Relaxed structures: URu2Si2

In URu2Si2, one U atom in 6 was replaced by Y or Zr. All runs used one cell of 30 atoms, in which the atoms and the lattice relaxed.

URu2Si2 (C2/m), spin-polarized, relaxed in PBEsol:
{"group": "C2/m", "cell": {"a": 5.793, "b": 9.475, "c": 4.099, "beta": 134.92}, "sites": [["Ru", "4h", 0, 0.2499, 0.5], ["Si", "4g", 0, 0.3742, 0], ["U", "2a", 0, 0, 0]]}

Y substituting for U in URu2Si2 (C2/m), 1 in 6, spin-polarized, relaxed in PBEsol:
{"group": "C2/m", "cell": {"a": 12.977, "b": 9.473, "c": 8.216, "beta": 108.37}, "sites": [["Ru", "8j", 0, 0.2532, 0.7494], ["Ru", "8j", 0.1669, 0.25, 0.5831], ["Ru", "8j", 0.167, 0.2526, 0.0837], ["Si", "4g", 0, 0.374, 0], ["Si", "4h", 0, 0.3738, 0.5], ["Si", "8j", 0.1661, 0.127, 0.8334], ["Si", "8j", 0.1662, 0.1269, 0.3325], ["U", "2c", 0, 0, 0.5], ["U", "4i", 0.1669, 0.5, 0.8336], ["U", "4i", 0.1681, 0.5, 0.3336], ["Y", "2a", 0, 0, 0]]}

Zr substituting for U in URu2Si2 (C2/m), 1 in 6, spin-polarized, relaxed in PBEsol:
{"group": "C2/m", "cell": {"a": 12.927, "b": 9.45, "c": 8.185, "beta": 108.4}, "sites": [["Ru", "8j", 0.0003, 0.2504, 0.7512], ["Ru", "8j", 0.1658, 0.2497, 0.083], ["Ru", "8j", 0.1672, 0.2499, 0.5832], ["Si", "4g", 0, 0.3746, 0], ["Si", "4h", 0, 0.3734, 0.5], ["Si", "8j", 0.1657, 0.1253, 0.3319], ["Si", "8j", 0.1669, 0.1259, 0.834], ["U", "2c", 0, 0, 0.5], ["U", "4i", 0.1672, 0.5, 0.8338], ["U", "4i", 0.1678, 0.5, 0.3336], ["Zr", "2a", 0, 0, 0]]}
